Relaxed structures: Ti3AlC

In Ti3AlC, one Al atom in 7 was replaced by Nb, W or Re. All runs used one cell of 35 atoms, in which the atoms and the lattice relaxed.

Ti3AlC (R-3m), relaxed in r2SCAN+SOC:
{"group": "R-3m", "cell": {"a": 5.894, "c": 7.216}, "sites": [["Al", "3a", 0, 0, 0], ["C", "3b", 0, 0, 0.5], ["Ti", "9e", 0, 0.5, 0]]}

Nb substituting for Al in Ti3AlC (R-3m), 1 in 7, relaxed in r2SCAN:
{"group": "R-3", "cell": {"a": 15.637, "c": 7.245}, "sites": [["Al", "18f", 0.0478, 0.8098, 0.6674], ["C", "3b", 0, 0, 0.5], ["C", "18f", 0.0479, 0.8085, 0.1677], ["Nb", "3a", 0, 0, 0], ["Ti", "9e", 0, 0.5, 0], ["Ti", "18f", 0.0243, 0.405, 0.3317], ["Ti", "18f", 0.0244, 0.9057, 0.3317], ["Ti", "18f", 0.072, 0.2146, 0.9988]]}

Nb substituting for Al in Ti3AlC (R-3m), 1 in 7, relaxed in PBEsol:
{"group": "R-3", "cell": {"a": 15.533, "c": 7.197}, "sites": [["Al", "18f", 0.0478, 0.8096, 0.6671], ["C", "3b", 0, 0, 0.5], ["C", "18f", 0.0478, 0.8087, 0.1676], ["Nb", "3a", 0, 0, 0], ["Ti", "9e", 0, 0.5, 0], ["Ti", "18f", 0.0243, 0.4051, 0.3319], ["Ti", "18f", 0.0245, 0.9057, 0.332], ["Ti", "18f", 0.0721, 0.2147, 0.9987]]}

Nb substituting for Al in Ti3AlC (R-3m), 1 in 7, relaxed in r2SCAN+SOC:
{"group": "R-3", "cell": {"a": 15.637, "c": 7.245}, "sites": [["Al", "18f", 0.0478, 0.8098, 0.6674], ["C", "3b", 0, 0, 0.5], ["C", "18f", 0.0479, 0.8085, 0.1677], ["Nb", "3a", 0, 0, 0], ["Ti", "9e", 0, 0.5, 0], ["Ti", "18f", 0.0243, 0.405, 0.3317], ["Ti", "18f", 0.0244, 0.9057, 0.3317], ["Ti", "18f", 0.072, 0.2146, 0.9988]]}

Nb substituting for Al in Ti3AlC (R-3m), 1 in 7, relaxed in HSE06:
{"group": "R-3", "cell": {"a": 15.56, "c": 7.211}, "sites": [["Al", "18f", 0.0479, 0.8098, 0.6672], ["C", "3b", 0, 0, 0.5], ["C", "18f", 0.0478, 0.8085, 0.1679], ["Nb", "3a", 0, 0, 0], ["Ti", "9e", 0, 0.5, 0], ["Ti", "18f", 0.0242, 0.4048, 0.3317], ["Ti", "18f", 0.0244, 0.9058, 0.3311], ["Ti", "18f", 0.0719, 0.2145, 0.9991]]}

W substituting for Al in Ti3AlC (R-3m), 1 in 7, relaxed in r2SCAN:
{"group": "R-3", "cell": {"a": 15.606, "c": 7.228}, "sites": [["Al", "18f", 0.0478, 0.8089, 0.6649], ["C", "3b", 0, 0, 0.5], ["C", "18f", 0.0478, 0.8085, 0.1678], ["Ti", "9e", 0, 0.5, 0], ["Ti", "18f", 0.0231, 0.9059, 0.3285], ["Ti", "18f", 0.0233, 0.4056, 0.3355], ["Ti", "18f", 0.0702, 0.2108, 0.0004], ["W", "3a", 0, 0, 0]]}

W substituting for Al in Ti3AlC (R-3m), 1 in 7, relaxed in PBEsol:
{"group": "R-3", "cell": {"a": 15.505, "c": 7.181}, "sites": [["Al", "18f", 0.0478, 0.8087, 0.6644], ["C", "3b", 0, 0, 0.5], ["C", "18f", 0.0478, 0.8086, 0.1677], ["Ti", "9e", 0, 0.5, 0], ["Ti", "18f", 0.0231, 0.9058, 0.3288], ["Ti", "18f", 0.0233, 0.4057, 0.3357], ["Ti", "18f", 0.0703, 0.211, 0.0004], ["W", "3a", 0, 0, 0]]}

W substituting for Al in Ti3AlC (R-3m), 1 in 7, relaxed in r2SCAN+SOC:
{"group": "R-3", "cell": {"a": 15.606, "c": 7.228}, "sites": [["Al", "18f", 0.0478, 0.8089, 0.6649], ["C", "3b", 0, 0, 0.5], ["C", "18f", 0.0478, 0.8085, 0.1679], ["Ti", "9e", 0, 0.5, 0], ["Ti", "18f", 0.0231, 0.9059, 0.3285], ["Ti", "18f", 0.0233, 0.4056, 0.3355], ["Ti", "18f", 0.0702, 0.2108, 0.0004], ["W", "3a", 0, 0, 0]]}

W substituting for Al in Ti3AlC (R-3m), 1 in 7, relaxed in HSE06:
{"group": "R-3", "cell": {"a": 15.529, "c": 7.195}, "sites": [["Al", "18f", 0.0479, 0.8088, 0.6647], ["C", "3b", 0, 0, 0.5], ["C", "18f", 0.0478, 0.8086, 0.168], ["Ti", "9e", 0, 0.5, 0], ["Ti", "18f", 0.0231, 0.906, 0.3283], ["Ti", "18f", 0.0232, 0.4054, 0.3356], ["Ti", "18f", 0.0702, 0.2109, 0.0005], ["W", "3a", 0, 0, 0]]}

Re substituting for Al in Ti3AlC (R-3m), 1 in 7, relaxed in r2SCAN:
{"group": "R-3", "cell": {"a": 15.582, "c": 7.217}, "sites": [["Al", "18f", 0.0478, 0.8083, 0.6634], ["C", "3b", 0, 0, 0.5], ["C", "18f", 0.0477, 0.8088, 0.1676], ["Re", "3a", 0, 0, 0], ["Ti", "9e", 0, 0.5, 0], ["Ti", "18f", 0.0225, 0.9058, 0.3278], ["Ti", "18f", 0.0228, 0.4059, 0.3375], ["Ti", "18f", 0.0694, 0.2092, 0.0012]]}

Re substituting for Al in Ti3AlC (R-3m), 1 in 7, relaxed in PBEsol:
{"group": "R-3", "cell": {"a": 15.482, "c": 7.171}, "sites": [["Al", "18f", 0.0477, 0.8081, 0.6629], ["C", "3b", 0, 0, 0.5], ["C", "18f", 0.0477, 0.8088, 0.1676], ["Re", "3a", 0, 0, 0], ["Ti", "9e", 0, 0.5, 0], ["Ti", "18f", 0.0224, 0.9057, 0.328], ["Ti", "18f", 0.0228, 0.406, 0.3378], ["Ti", "18f", 0.0695, 0.2093, 0.0013]]}

Re substituting for Al in Ti3AlC (R-3m), 1 in 7, relaxed in r2SCAN+SOC:
{"group": "R-3", "cell": {"a": 15.582, "c": 7.217}, "sites": [["Al", "18f", 0.0478, 0.8083, 0.6635], ["C", "3b", 0, 0, 0.5], ["C", "18f", 0.0477, 0.8088, 0.1677], ["Re", "3a", 0, 0, 0], ["Ti", "9e", 0, 0.5, 0], ["Ti", "18f", 0.0225, 0.9058, 0.3278], ["Ti", "18f", 0.0228, 0.4059, 0.3375], ["Ti", "18f", 0.0695, 0.2092, 0.0012]]}

Re substituting for Al in Ti3AlC (R-3m), 1 in 7, relaxed in HSE06:
{"group": "R-3", "cell": {"a": 15.504, "c": 7.182}, "sites": [["Al", "18f", 0.0478, 0.8082, 0.6631], ["C", "3b", 0, 0, 0.5], ["C", "18f", 0.0476, 0.8089, 0.1677], ["Re", "3a", 0, 0, 0], ["Ti", "9e", 0, 0.5, 0], ["Ti", "18f", 0.0225, 0.9058, 0.3276], ["Ti", "18f", 0.0227, 0.4059, 0.3377], ["Ti", "18f", 0.0695, 0.2093, 0.0011]]}
